Relaxed structures from a DFT study of interstitial Cu in Y3Al5O12 (Ia-3d)

They can include metastable forms and reference structures, such as a clean host or a free molecule. Learned potentials proposed many of the starting structures, and made any amorphous part.

A periodic cell (Al20CuO48Y12, charge +1), relaxed in r2SCAN:
81
Lattice="6.0052 6.0052 -6.0052 6.0052 6.0052 6.0052 6.0052 -6.0052 -6.0052" pbc="T T T"
O 11.916 0.777 -10.382
Cu 10.395 1.174 -9.465
O 13.257 2.444 -8.606
Al 10.151 -0.805 -8.211
O 9.295 0.764 -8.037
Al 12.002 2.989 -7.51
O 9.623 -2.316 -7.281
O 8.441 3.353 -7.241
O 6.707 -4.149 -6.478
O 7.71 -0.409 -6.453
O 11.423 1.759 -6.382
O 12.599 4.224 -6.385
Al 9.056 4.502 -6.037
Y 15.047 4.516 -5.999
Al 12.005 5.993 -6.014
Al 8.955 -1.454 -5.854
Y 8.952 1.498 -5.922
O 6.583 1.814 -5.617
O 7.862 5.644 -5.462
O 10.243 -0.364 -5.371
O 13.794 6.385 -5.398
O 8.443 -2.674 -4.755
O 14.38 2.601 -4.823
O 9.63 3.38 -4.805
Y 6.14 -2.932 -4.55
Al 6 3.045 -4.485
Y 11.983 3.009 -4.535
O 6.37 -0.595 -4.168
O 12.386 0.64 -4.199
O 11.595 5.42 -4.245
O 15.33 4.694 -3.662
O 8.647 1.218 -3.587
O 9.368 7.227 -3.595
O 7.254 3.603 -3.386
O 4.798 2.444 -3.316
O 13.272 8.413 -3.345
Al 14.936 2.953 -3.093
Y 13.446 6.009 -3.059
Al 7.529 -0.002 -2.976
Y 10.528 0.021 -2.974
Y 4.538 0.063 -3.005
Al 9.031 3.027 -3.017
Y 7.462 6.028 -3.019
Al 10.487 6.012 -3
Al 9.035 8.995 -2.959
O 4.76 -2.447 -2.656
O 13.199 3.639 -2.683
O 10.791 2.414 -2.648
O 8.673 -1.206 -2.391
O 2.659 1.281 -2.368
O 9.373 4.794 -2.394
O 6.407 0.616 -1.767
O 11.643 6.613 -1.796
O 5.779 5.251 -1.696
Y 6.18 2.933 -1.465
Al 11.999 3.052 -1.532
Y 12.012 9.02 -1.477
O 8.439 2.638 -1.215
O 9.651 8.65 -1.196
O 4.239 -0.355 -0.658
O 10.252 0.404 -0.593
O 7.816 6.373 -0.601
O 11.369 4.229 -0.368
Al 0.064 0.042 -0.043
Y 3.011 1.493 0.005
Al 9.014 1.504 0.002
Y 9.038 4.534 -0.034
Al 11.989 6.027 0.019
Al 9.019 7.507 -0.019
Al 6.067 6.003 0.054
O 5.387 1.811 0.367
O 6.681 4.201 0.434
O 11.431 10.266 0.376
O 10.238 6.401 0.619
O 9.556 2.653 1.249
Al 6.017 3 1.529
O 8.653 4.909 2.395
O 4.81 3.6 2.657
Al 8.928 3.233 2.982
Al 7.512 6.089 3.024
O 6.404 5.417 4.211

A periodic cell (Al20CuO48Y12, charge +3), relaxed in r2SCAN:
81
Lattice="6.0052 6.0052 -6.0052 6.0052 6.0052 6.0052 6.0052 -6.0052 -6.0052" pbc="T T T"
O 11.784 0.66 -10.452
Cu 10.173 0.742 -9.763
O 9.536 -1.02 -9.436
O 13.221 2.377 -8.626
O 9.288 1.07 -8.193
Al 10.085 -0.648 -7.724
Al 12.011 2.986 -7.499
O 9.565 -2.388 -7.243
O 8.404 3.388 -7.18
O 7.718 -0.371 -6.589
O 6.705 -4.166 -6.453
O 11.425 1.781 -6.356
O 12.62 4.226 -6.388
Y 15.013 4.503 -6.091
Al 9.056 4.534 -6
Y 8.896 1.584 -5.868
Al 8.81 -1.499 -5.84
O 10.166 -0.359 -5.757
O 6.577 1.812 -5.609
O 7.838 5.668 -5.431
O 13.826 6.358 -5.38
O 14.48 2.713 -4.781
O 9.642 3.409 -4.777
O 8.378 -2.689 -4.725
Y 6.09 -2.948 -4.51
Y 12.005 3.026 -4.522
Al 5.983 3.06 -4.485
O 6.419 -0.606 -4.208
O 12.37 0.604 -4.217
O 11.602 5.421 -4.231
O 8.691 1.203 -3.599
O 9.371 7.231 -3.623
O 7.264 3.589 -3.388
O 13.259 8.422 -3.355
O 4.795 2.468 -3.298
Y 4.553 0.018 -2.99
Al 7.538 0.001 -2.987
Al 9.054 3.049 -3
Y 7.489 6.003 -3.035
Al 10.471 6.019 -3.003
Y 13.378 6.015 -3.021
Al 9.02 8.976 -2.972
Al 2.952 -2.881 -2.91
Y 10.546 0.025 -2.944
O 13.264 3.663 -2.674
O 4.77 -2.443 -2.632
O 10.819 2.436 -2.641
O 8.667 -1.218 -2.398
O 2.664 1.227 -2.402
O 9.357 4.812 -2.375
O 6.43 0.625 -1.774
O 11.606 6.622 -1.784
O 5.795 5.361 -1.74
Y 6.162 2.956 -1.486
Al 12.032 3.054 -1.521
Y 11.986 9.01 -1.493
O 8.456 2.671 -1.178
O 9.64 8.643 -1.223
O 10.246 0.381 -0.66
O 4.246 -0.349 -0.638
O 7.865 6.408 -0.565
O 11.37 4.216 -0.345
Al 9.003 1.47 -0.058
Al 6.009 -0.003 -0.006
Y 3.035 1.496 0.007
Y 9.028 4.568 -0.01
Al 6.133 6.048 0.02
Al 11.973 6.036 0.016
Al 9.063 7.546 0.025
O 11.403 10.256 0.348
O 5.418 1.813 0.356
O 6.668 4.234 0.401
O 10.246 6.405 0.659
O 9.696 2.382 1.37
Al 6.021 3.023 1.508
O 8.681 4.801 2.373
O 4.787 3.645 2.607
Al 7.538 6.019 2.976
Al 8.994 8.945 2.992
O 6.423 5.387 4.182
Al 6.092 6.006 5.887

A periodic cell (Al20CuO48Y12, charge +3, atomic moments summing to 1.9 μB), relaxed in r2SCAN:
81
Lattice="6.0052 6.0052 -6.0052 6.0052 6.0052 6.0052 6.0052 -6.0052 -6.0052" pbc="T T T"
O 11.836 0.735 -10.335
O 13.253 2.419 -8.602
O 9.444 1.056 -8.311
Al 10.107 -0.647 -7.808
Al 12.011 2.991 -7.496
O 9.573 -2.384 -7.262
O 8.436 3.361 -7.193
O 7.745 -0.334 -6.627
O 6.689 -4.18 -6.417
O 11.439 1.779 -6.353
O 12.609 4.231 -6.371
Y 14.969 4.473 -6.082
Al 9.058 4.526 -6.005
Al 11.999 6.004 -6.001
Al 8.828 -1.486 -5.876
Y 8.939 1.578 -5.881
O 10.184 -0.357 -5.782
O 6.586 1.819 -5.615
O 7.85 5.662 -5.412
O 13.817 6.373 -5.365
O 14.444 2.68 -4.788
O 9.654 3.408 -4.779
O 8.39 -2.658 -4.734
Y 6.089 -2.935 -4.488
Y 12.001 3.012 -4.506
Al 5.991 3.056 -4.483
O 6.428 -0.585 -4.216
O 12.356 0.585 -4.204
O 11.606 5.426 -4.219
Cu 16.054 6.618 -4.056
O 8.701 1.199 -3.615
O 9.377 7.245 -3.617
O 15.449 4.9 -3.476
O 7.266 3.593 -3.396
O 4.792 2.461 -3.311
O 13.256 8.399 -3.334
Y 4.542 0.025 -2.99
Al 7.542 0.01 -2.99
Al 9.045 3.056 -3.014
Y 7.506 6.015 -2.988
Al 10.47 6.025 -2.998
Y 13.361 6.014 -2.99
Al 9.031 8.993 -2.969
Al 2.98 -2.909 -2.944
Y 10.554 0.032 -2.918
O 13.237 3.642 -2.656
O 4.786 -2.431 -2.645
O 10.802 2.408 -2.612
O 8.682 -1.192 -2.373
O 2.655 1.236 -2.392
O 9.374 4.808 -2.371
O 6.433 0.621 -1.768
O 11.595 6.631 -1.773
O 5.81 5.317 -1.743
Y 6.141 2.968 -1.489
Al 12.021 3.038 -1.502
Y 12 9.024 -1.482
O 8.422 2.684 -1.231
O 9.652 8.646 -1.209
O 4.243 -0.347 -0.635
O 7.859 6.394 -0.566
O 10.233 0.394 -0.514
O 11.396 4.224 -0.338
Al 0.112 0.006 -0.054
Al 8.931 1.513 -0.093
Y 3.037 1.5 0.013
Y 9.038 4.552 0.004
Al 6.126 6.026 0.026
Al 11.977 6.046 0.017
Al 9.058 7.531 0.021
O 5.412 1.815 0.362
O 6.679 4.219 0.413
O 11.408 10.281 0.383
O 10.245 6.398 0.66
O 9.624 2.448 1.297
Al 6.026 3.017 1.522
O 8.674 4.801 2.393
O 4.796 3.656 2.62
Al 7.533 6.017 2.995
Al 8.981 8.958 2.979
O 6.413 5.406 4.22

A periodic cell (Al20CuO48Y12, charge -1), relaxed in r2SCAN:
81
Lattice="6.0052 6.0052 -6.0052 6.0052 6.0052 6.0052 6.0052 -6.0052 -6.0052" pbc="T T T"
O 11.549 0.094 -10.145
Cu 10.61 1.623 -9.235
Al 10.495 -0.615 -8.847
O 13.328 2.472 -8.636
O 9.388 0.512 -8.064
Al 11.891 2.966 -7.629
O 8.476 3.423 -7.237
O 7.717 -0.413 -6.527
O 12.597 4.189 -6.389
O 11.43 1.774 -6.328
O 6.537 -4.193 -6.243
Al 9.026 -1.463 -6.031
Y 9.047 1.479 -6.027
Al 9.034 4.548 -5.987
Y 14.961 4.486 -6.044
Al 5.974 5.96 -5.972
Al 12.005 5.985 -6.012
O 6.652 1.825 -5.679
O 10.252 -0.384 -5.373
O 7.786 5.656 -5.404
O 13.793 6.389 -5.405
O 8.484 -2.595 -4.792
O 14.356 2.546 -4.807
O 9.629 3.384 -4.804
Y 6.14 -2.705 -4.465
Al 6.034 3.024 -4.537
Y 12.004 3.008 -4.532
O 6.406 -0.436 -4.252
O 12.372 0.609 -4.201
O 11.643 5.38 -4.223
O 15.248 4.613 -3.76
O 8.67 1.231 -3.622
O 9.396 7.234 -3.631
O 4.81 2.494 -3.368
O 7.251 3.592 -3.407
O 13.337 8.418 -3.328
Y 4.52 0.174 -3.063
Al 3.06 -2.715 -3.005
Al 7.526 0.045 -2.994
Y 10.519 0.02 -3.001
Al 9.016 3.018 -3.035
Al 14.931 2.954 -3.028
Al 10.512 6.012 -3.029
Y 13.518 5.965 -2.991
Y 7.469 6.077 -2.99
O 4.95 -1.819 -2.572
O 10.784 2.395 -2.62
O 13.187 3.566 -2.6
O 8.665 -1.18 -2.422
O 9.363 4.815 -2.426
O 2.603 1.261 -2.341
O 6.406 0.648 -1.773
O 11.649 6.644 -1.826
O 5.773 5.193 -1.683
Y 6.117 2.95 -1.457
Al 11.971 2.987 -1.457
Y 12.04 9.009 -1.509
O 8.418 2.634 -1.252
O 3.615 3.446 -1.276
O 9.634 8.646 -1.231
O 10.21 0.364 -0.589
O 7.794 6.377 -0.625
O 4.206 -0.274 -0.529
O 11.371 4.276 -0.407
Y 9.044 4.54 -0.058
Y 2.993 1.532 0.025
Al 9.002 1.515 -0.01
Al 6.032 5.983 0.035
Al 12.014 6.063 -0.03
Al 8.997 7.513 -0.048
O 11.39 10.156 0.279
O 5.435 1.807 0.403
O 6.695 4.204 0.436
O 10.246 6.435 0.561
O 9.547 2.736 1.136
Al 6.084 2.99 1.537
O 8.641 4.929 2.362
O 4.849 3.602 2.649
Al 3.056 3.018 3.001
Al 7.492 6.066 3.025
O 6.384 5.438 4.235

A periodic cell (Al20CuO48Y12, charge +2, atomic moments summing to 1 μB), relaxed in r2SCAN:
81
Lattice="6.0052 6.0052 -6.0052 6.0052 6.0052 6.0052 6.0052 -6.0052 -6.0052" pbc="T T T"
O 11.863 0.71 -10.407
Cu 10.15 0.728 -9.847
O 13.24 2.404 -8.607
O 9.307 1.031 -8.156
Al 10.078 -0.653 -7.811
Al 12.011 2.988 -7.498
O 9.578 -2.378 -7.239
O 8.411 3.386 -7.195
O 7.717 -0.386 -6.564
O 6.712 -4.159 -6.468
O 11.441 1.777 -6.354
O 12.616 4.228 -6.382
Y 15.022 4.509 -6.055
Al 9.069 4.525 -6.016
Y 8.917 1.568 -5.908
Al 8.84 -1.496 -5.837
O 10.185 -0.361 -5.699
O 6.579 1.815 -5.614
O 7.869 5.658 -5.445
O 13.814 6.367 -5.392
O 14.455 2.688 -4.795
O 9.647 3.399 -4.789
O 8.386 -2.688 -4.724
Y 6.083 -2.982 -4.513
Y 12.004 3.02 -4.518
Al 5.991 3.06 -4.487
O 6.41 -0.601 -4.199
O 12.373 0.602 -4.211
O 11.604 5.427 -4.231
O 8.686 1.205 -3.605
O 9.373 7.235 -3.61
O 15.451 4.891 -3.465
O 7.264 3.597 -3.393
O 4.8 2.463 -3.308
O 13.25 8.411 -3.346
Y 4.547 0.029 -2.994
Al 7.538 0.003 -2.986
Al 9.047 3.046 -3.01
Y 7.474 6.018 -3.034
Al 10.473 6.018 -2.999
Y 13.395 6.018 -3.011
Al 9.023 8.984 -2.961
Al 2.958 -2.895 -2.935
Y 10.549 0.032 -2.94
O 13.236 3.659 -2.673
O 4.77 -2.455 -2.636
O 10.809 2.427 -2.639
O 8.674 -1.207 -2.388
O 2.666 1.253 -2.401
O 9.364 4.806 -2.38
O 6.427 0.626 -1.776
O 11.608 6.619 -1.779
O 5.787 5.328 -1.729
Y 6.155 2.962 -1.485
Al 12.022 3.053 -1.521
Y 11.998 9.021 -1.488
O 8.439 2.668 -1.207
O 9.648 8.65 -1.207
O 4.255 -0.35 -0.649
O 10.25 0.396 -0.634
O 7.856 6.39 -0.568
O 11.372 4.215 -0.343
Al 0.103 0.026 -0.074
Al 8.99 1.488 -0.061
Al 6.009 -0.001 -0.007
Y 3.03 1.495 0.001
Y 9.038 4.544 0.005
Al 6.119 6.032 0.026
Al 11.977 6.029 0.021
Al 9.052 7.531 0.016
O 5.409 1.816 0.355
O 6.676 4.221 0.411
O 11.411 10.269 0.362
O 10.245 6.401 0.655
O 9.629 2.468 1.316
Al 6.019 3.016 1.514
O 8.673 4.816 2.398
O 4.792 3.643 2.619
Al 7.535 6.037 2.996
Al 8.991 8.991 2.969
O 6.42 5.403 4.204

A periodic cell (Al20CuO48Y12, charge +2, atomic moments summing to 0.9 μB), relaxed in r2SCAN:
81
Lattice="6.0052 6.0052 -6.0052 6.0052 6.0052 6.0052 6.0052 -6.0052 -6.0052" pbc="T T T"
O 11.479 0.387 -10.174
O 9.311 -1.11 -9.22
Al 10.477 0.184 -8.69
O 13.155 2.364 -8.653
O 9.288 1.336 -8.296
Al 11.934 2.985 -7.524
O 8.338 3.422 -7.195
O 7.777 -0.416 -6.634
O 11.367 1.782 -6.382
O 12.49 4.243 -6.421
O 6.543 -4.221 -6.335
Y 14.666 4.505 -6.316
Al 8.993 -1.517 -6.003
Y 8.984 1.502 -5.984
Al 8.973 4.522 -5.981
O 6.671 1.674 -5.678
O 5.754 4.133 -5.673
O 10.205 -0.373 -5.396
O 7.788 5.695 -5.363
O 13.751 6.354 -5.394
O 8.373 -2.65 -4.794
O 14.416 2.781 -4.803
O 9.585 3.379 -4.772
Y 5.98 -2.949 -4.51
Al 6.27 2.835 -4.5
Y 11.947 3.023 -4.49
Cu 4.622 4.529 -4.357
O 6.33 -0.632 -4.224
O 12.362 0.653 -4.218
O 11.599 5.401 -4.212
O 8.601 1.223 -3.609
O 9.354 7.213 -3.596
O 4.785 2.656 -3.503
O 13.194 8.403 -3.376
O 7.269 3.585 -3.302
Y 4.46 -0.072 -2.984
Al 7.455 0.022 -3.044
Y 10.489 -0.017 -3.037
Y 7.51 5.994 -2.977
Al 10.474 5.995 -2.989
Y 13.429 6.057 -2.988
Al 9.021 2.99 -2.946
Al 14.907 2.996 -2.923
O 4.743 -2.375 -2.64
O 10.763 2.359 -2.617
O 13.162 3.582 -2.62
O 8.56 -1.234 -2.486
O 2.646 1.223 -2.439
O 9.359 4.787 -2.362
O 6.321 0.65 -1.829
O 11.599 6.61 -1.778
O 5.672 5.425 -1.698
Y 5.997 3.024 -1.464
Al 11.958 2.989 -1.485
Y 11.987 8.956 -1.546
O 8.419 2.6 -1.169
O 3.611 3.318 -1.184
O 9.587 8.661 -1.225
O 4.18 -0.355 -0.601
O 10.183 0.226 -0.554
O 7.805 6.41 -0.553
O 11.361 4.217 -0.37
Al 5.925 0.036 0.018
Y 3.007 1.499 0.033
Al 9.018 1.462 0.047
Y 8.992 4.504 0.021
Al 11.992 5.962 -0.016
Al 9.021 7.547 0.047
Al 6.028 6.022 0.05
O 5.38 1.8 0.379
O 6.61 4.223 0.385
O 10.226 6.407 0.652
O 9.615 2.602 1.255
Al 5.984 3.018 1.503
O 8.597 4.792 2.389
O 4.759 3.61 2.628
Al 2.983 2.969 2.959
Al 8.949 3.048 3.022
Al 7.488 6.027 2.979
O 6.354 5.435 4.182
Al 6.065 6.019 5.916

A periodic cell (Al20CuO48Y12, charge +1), relaxed in r2SCAN:
81
Lattice="6.0052 6.0052 -6.0052 6.0052 6.0052 6.0052 6.0052 -6.0052 -6.0052" pbc="T T T"
O 11.605 0.639 -10.22
Al 10.492 0.02 -9.005
O 13.313 2.347 -8.681
O 10.86 3.241 -8.691
O 9.321 1.196 -8.383
Al 12.157 2.827 -7.492
O 8.399 3.408 -7.174
O 7.796 -0.363 -6.612
O 6.606 -4.204 -6.388
O 12.617 4.178 -6.405
O 11.426 1.749 -6.333
O 10.158 5.692 -6.233
Al 9.017 -1.481 -6.006
Y 9.01 1.493 -6.001
Y 15.024 4.523 -6.012
Al 8.858 4.496 -5.823
O 6.597 1.806 -5.623
O 10.228 -0.365 -5.387
O 13.793 6.383 -5.43
O 7.702 5.684 -5.342
O 8.406 -2.612 -4.798
O 14.42 2.628 -4.802
O 9.586 3.333 -4.746
Y 6.037 -3 -4.545
Y 12.005 3.002 -4.491
Al 6.028 3.077 -4.532
O 6.35 -0.603 -4.247
O 12.409 0.591 -4.198
O 11.697 5.387 -4.191
O 8.608 1.201 -3.585
O 15.36 4.818 -3.622
O 9.415 7.227 -3.637
Y 4.497 0.373 -3.371
O 4.781 2.538 -3.408
O 7.23 3.633 -3.382
O 13.224 8.438 -3.374
Al 7.47 -0.017 -2.989
Y 10.512 0.009 -3.004
Al 8.998 2.983 -2.985
Al 14.982 3.072 -2.997
Y 7.511 6.019 -3.01
Al 10.524 6.008 -3.018
Y 13.513 6.002 -2.996
O 10.787 2.39 -2.631
O 13.22 3.614 -2.634
O 8.619 -1.217 -2.401
O 2.655 1.248 -2.391
O 9.384 4.799 -2.405
O 6.261 0.6 -1.818
O 5.629 5.414 -1.792
O 11.663 6.633 -1.812
Cu 4.504 -1.423 -1.571
Y 5.995 3.047 -1.496
Al 11.999 3.007 -1.515
Y 11.997 9.025 -1.51
O 8.374 2.641 -1.23
O 3.605 3.4 -1.221
O 9.621 8.673 -1.24
O 10.214 0.385 -0.627
O 7.779 6.394 -0.626
O 11.406 4.229 -0.391
Al 12.039 6.006 -0.066
Al 8.983 7.541 -0.068
Al 11.974 0.03 -0.002
Y 2.97 1.545 0.001
Al 8.997 1.509 -0.028
Y 9.015 4.512 -0.04
Al 6.013 5.996 0.026
Al 6.027 0.067 0.066
O 11.393 10.255 0.343
O 5.426 1.834 0.363
O 6.636 4.241 0.367
O 10.232 6.419 0.469
O 9.581 2.645 1.177
Al 6.013 3.039 1.498
O 8.746 4.824 2.405
O 4.796 3.636 2.623
Al 8.98 2.944 2.944
Al 3.038 3.01 2.978
Al 7.541 5.997 3.025
O 6.393 5.409 4.227

A periodic cell (Al20CuO48Y12, charge +1), relaxed in r2SCAN:
81
Lattice="6.0052 6.0052 -6.0052 6.0052 6.0052 6.0052 6.0052 -6.0052 -6.0052" pbc="T T T"
O 11.61 0.487 -10.202
Al 10.481 -0.049 -8.957
O 13.179 2.433 -8.719
O 9.42 1.257 -8.429
Al 12.024 3.054 -7.504
O 8.389 3.387 -7.179
O 8.084 -0.373 -6.725
O 11.437 1.834 -6.37
O 12.621 4.245 -6.358
O 6.579 -4.246 -6.32
Al 9.386 -1.465 -6.117
Al 12.054 0.058 -5.976
Y 9.048 1.527 -5.994
Al 9.01 4.52 -5.971
Y 15.002 4.525 -5.986
Al 12.004 6.018 -5.962
O 6.603 1.817 -5.655
Cu 7.191 -1.685 -5.483
O 7.787 5.641 -5.377
O 13.78 6.37 -5.37
O 10.347 -0.277 -5.324
O 8.728 -2.568 -4.831
O 14.381 2.665 -4.773
O 9.628 3.396 -4.762
Al 6.007 3.023 -4.497
Y 12.014 3.032 -4.467
Y 5.646 -3.333 -4.412
O 6.317 -0.402 -4.206
O 12.424 0.656 -4.193
O 11.642 5.412 -4.173
O 8.646 1.245 -3.6
O 15.36 4.776 -3.586
O 9.363 7.226 -3.572
O 4.801 2.375 -3.399
O 7.221 3.627 -3.368
O 13.204 8.393 -3.32
Al 9.026 -2.979 -2.994
Y 10.516 0.022 -2.987
Al 7.505 0.059 -2.974
Al 3.011 2.992 -3.004
Al 9.018 3.021 -2.988
Y 7.509 5.988 -2.985
Al 10.499 6.011 -2.972
Y 13.519 6.013 -2.972
Y 4.478 0.006 -2.934
Al 14.947 9.032 -2.946
O 4.75 -2.362 -2.597
O 10.791 2.408 -2.601
O 13.229 3.599 -2.576
O 8.616 -1.193 -2.412
O 2.633 1.225 -2.364
O 9.373 4.798 -2.354
O 6.375 0.618 -1.744
O 5.601 5.393 -1.73
O 11.624 6.591 -1.727
Y 6.036 2.961 -1.501
Al 12.007 2.982 -1.463
Y 12.009 9.053 -1.496
O 3.737 3.308 -1.269
O 8.392 2.642 -1.212
O 9.57 8.657 -1.206
O 4.217 -0.353 -0.57
O 10.208 0.39 -0.576
O 7.765 6.397 -0.63
O 11.378 4.202 -0.285
Y 3.003 1.51 0.018
Al 8.949 1.491 -0.009
Y 8.932 4.515 0.033
Al 8.931 7.549 0.004
Al 12.012 11.97 -0.004
Al 11.787 6.21 0.058
O 5.406 1.794 0.409
O 6.616 4.221 0.39
O 11.392 10.221 0.366
O 10.106 6.409 0.64
O 9.482 2.627 1.236
Al 6.01 3.008 1.533
O 8.616 4.792 2.43
O 4.822 3.633 2.684
Al 7.507 6.025 3.029
O 6.372 5.412 4.233

A periodic cell (Al20CuO48Y12, charge -1), relaxed in r2SCAN:
81
Lattice="6.0052 6.0052 -6.0052 6.0052 6.0052 6.0052 6.0052 -6.0052 -6.0052" pbc="T T T"
O 11.615 0.574 -10.273
Al 10.512 -0.001 -9.022
Al 9.001 2.998 -8.971
O 13.201 2.349 -8.652
O 9.399 1.218 -8.418
Al 12.022 3.029 -7.515
O 8.37 3.337 -7.19
O 7.753 -0.4 -6.782
O 6.613 -4.234 -6.415
O 11.468 1.817 -6.377
O 12.595 4.262 -6.382
Y 14.981 4.511 -6.06
Al 9.025 -1.399 -5.977
Al 8.986 4.511 -6.029
Al 11.956 6.039 -5.966
Y 9.011 1.444 -5.908
O 10.409 -0.365 -5.61
O 6.603 1.732 -5.598
O 7.768 5.643 -5.427
O 13.786 6.403 -5.441
O 8.286 -2.646 -4.761
O 14.418 2.653 -4.818
O 9.701 3.493 -4.817
Y 5.869 -3.131 -4.54
Al 6.027 2.999 -4.497
Y 12.026 3.011 -4.518
O 6.191 -0.847 -4.306
O 12.418 0.615 -4.237
O 11.662 5.434 -4.211
Al 7.886 -0.886 -3.891
O 8.932 1.502 -3.66
O 15.389 4.804 -3.632
O 9.378 7.211 -3.635
O 4.779 2.453 -3.385
O 7.244 3.647 -3.382
O 13.234 8.415 -3.364
Y 10.478 -0.011 -3.123
Y 7.51 5.988 -3.066
Y 4.555 -0.004 -2.997
Al 15.021 3.025 -3.021
Al 9.148 3.164 -3.02
Al 10.53 6.037 -3.017
Y 13.533 6.022 -3.016
Al 9.045 8.883 -2.936
O 13.276 3.623 -2.67
O 4.763 -2.421 -2.605
Cu 7.586 1.019 -2.572
O 10.884 2.493 -2.649
O 2.644 1.231 -2.417
O 9.396 4.862 -2.384
O 8.611 -1.401 -2.344
O 5.698 5.419 -1.856
O 11.634 6.643 -1.8
O 6.103 0.744 -1.641
Al 12.085 3.026 -1.525
Y 5.912 3.079 -1.471
Y 12.025 8.995 -1.49
O 8.456 2.683 -1.226
O 3.582 3.406 -1.185
O 9.657 8.578 -1.205
O 4.165 -0.344 -0.588
O 10.214 0.361 -0.644
O 7.832 6.378 -0.628
O 11.371 4.193 -0.433
Al 11.983 5.967 -0.058
Al 6.091 6.052 -0.053
Y 2.985 1.517 -0.026
Al 9.014 1.505 -0.03
Y 9.02 4.51 0.023
Al 9.025 7.5 0.018
O 11.42 10.201 0.348
O 5.339 1.843 0.444
O 6.676 4.221 0.369
O 10.226 6.371 0.604
O 9.589 2.618 1.217
Al 6.028 3.038 1.515
O 8.648 4.785 2.421
O 4.783 3.589 2.634
Al 7.514 6.014 3.001
O 6.372 5.379 4.188
Al 5.996 5.981 5.952

A periodic cell (Al20CuO48Y12, charge +2, atomic moments summing to 1 μB), relaxed in r2SCAN:
81
Lattice="6.0052 6.0052 -6.0052 6.0052 6.0052 6.0052 6.0052 -6.0052 -6.0052" pbc="T T T"
O 11.593 0.657 -10.219
Al 10.491 0.023 -9.005
O 13.34 2.322 -8.707
O 10.886 3.24 -8.691
O 9.319 1.207 -8.383
Al 12.183 2.719 -7.523
Cu 10.508 4.392 -7.389
O 8.639 3.526 -7.196
O 7.799 -0.358 -6.616
O 12.377 4.201 -6.523
O 6.61 -4.199 -6.396
O 11.428 1.727 -6.322
O 10.131 5.693 -6.236
Al 9.019 -1.477 -6.01
Y 9.021 1.482 -5.998
Y 15.075 4.531 -6.006
O 6.65 1.85 -5.669
Al 8.833 4.527 -5.714
O 13.792 6.354 -5.457
O 10.228 -0.363 -5.384
O 7.674 5.708 -5.317
O 8.402 -2.606 -4.803
O 14.366 2.674 -4.846
O 9.588 3.325 -4.723
Y 6.054 -2.99 -4.566
Y 11.995 3.002 -4.478
Al 6.025 3.07 -4.541
O 6.351 -0.589 -4.247
O 12.413 0.579 -4.19
O 11.697 5.386 -4.204
O 9.424 7.223 -3.654
O 8.604 1.194 -3.575
O 15.364 4.818 -3.621
O 4.769 2.517 -3.434
O 7.226 3.634 -3.396
Y 4.5 0.347 -3.344
O 13.229 8.466 -3.345
Al 7.467 -0.023 -2.977
Y 10.508 0.01 -3.006
Al 8.991 2.969 -2.973
Al 14.977 3.072 -3.005
Y 7.508 6.012 -3.003
Al 10.526 6.008 -3.02
Y 13.509 5.995 -2.986
O 10.789 2.388 -2.633
O 13.217 3.62 -2.637
O 8.607 -1.229 -2.375
O 2.653 1.251 -2.406
O 9.383 4.797 -2.409
O 6.226 0.577 -1.815
O 5.628 5.419 -1.788
O 11.656 6.63 -1.809
Al 11.997 3.013 -1.518
Y 5.987 3.062 -1.507
Y 11.947 9.015 -1.521
O 8.36 2.64 -1.233
O 3.606 3.401 -1.227
O 9.636 8.673 -1.244
O 10.219 0.397 -0.633
O 7.784 6.406 -0.626
O 11.404 4.237 -0.393
Y 9.024 4.517 -0.053
Al 12.044 6.014 -0.063
Al 8.986 7.551 -0.061
Al 11.965 0.044 0
Al 8.989 1.51 -0.039
Y 2.951 1.564 -0.006
Al 6.021 5.982 0.04
Al 6.014 0.105 0.071
O 11.379 10.258 0.343
O 5.43 1.844 0.363
O 6.651 4.242 0.368
O 10.242 6.445 0.493
O 9.58 2.645 1.165
Al 6.023 3.047 1.498
O 8.784 4.823 2.431
O 4.792 3.642 2.612
Al 8.996 2.938 2.905
Al 3.047 3.009 2.964
Al 7.544 5.985 3.032
O 6.404 5.383 4.238
